Relaxed structures: Hf4Mn

Biaxial strain was applied to Hf4Mn in the (001) plane. Positive strain is tensile. The atoms and the rest of the lattice relaxed, so that the only stress is the imposed one.

Hf4Mn (Ibam), spin-polarized, relaxed in PBEsol (VASP):
{"group": "Ibam", "cell": {"a": 5.781, "b": 12.637, "c": 5.338}, "sites": [["Hf", "8j", 0.1464, 0.178, 0], ["Hf", "8j", 0.1666, 0.4188, 0], ["Mn", "4a", 0, 0, 0.25]]}

Hf4Mn (Ibam), -1% biaxial strain in the (001) plane, spin-polarized, relaxed in PBEsol (VASP):
{"group": "Ibam", "cell": {"a": 5.723, "b": 12.514, "c": 5.401}, "sites": [["Hf", "8j", 0.1466, 0.1771, 0], ["Hf", "8j", 0.1666, 0.4184, 0], ["Mn", "4a", 0, 0, 0.25]]}

Hf4Mn (Ibam), -0.5% biaxial strain in the (001) plane, spin-polarized, relaxed in PBEsol (VASP):
{"group": "Ibam", "cell": {"a": 5.752, "b": 12.577, "c": 5.368}, "sites": [["Hf", "8j", 0.1465, 0.1776, 0.5], ["Hf", "8j", 0.1665, 0.4186, 0.5], ["Mn", "4a", 0, 0, 0.25]]}

Hf4Mn (Ibam), +0.5% biaxial strain in the (001) plane, spin-polarized, relaxed in PBEsol (VASP):
{"group": "Ibam", "cell": {"a": 5.809, "b": 12.704, "c": 5.305}, "sites": [["Hf", "8j", 0.1463, 0.1785, 0], ["Hf", "8j", 0.1667, 0.4189, 0], ["Mn", "4a", 0, 0, 0.25]]}

Hf4Mn (Ibam), +1% biaxial strain in the (001) plane, spin-polarized, relaxed in PBEsol (VASP):
{"group": "Ibam", "cell": {"a": 5.838, "b": 12.767, "c": 5.276}, "sites": [["Hf", "8j", 0.1462, 0.1789, 0.5], ["Hf", "8j", 0.1669, 0.4191, 0.5], ["Mn", "4a", 0, 0, 0.25]]}

Hf4Mn (Ibam), +1% biaxial strain in the (001) plane, other dimensions held, spin-polarized, relaxed in PBEsol (VASP):
{"group": "Ibam", "cell": {"a": 5.838, "b": 12.767, "c": 5.336}, "sites": [["Hf", "8j", 0.146, 0.1779, 0.5], ["Hf", "8j", 0.168, 0.4193, 0.5], ["Mn", "4a", 0, 0, 0.25]]}
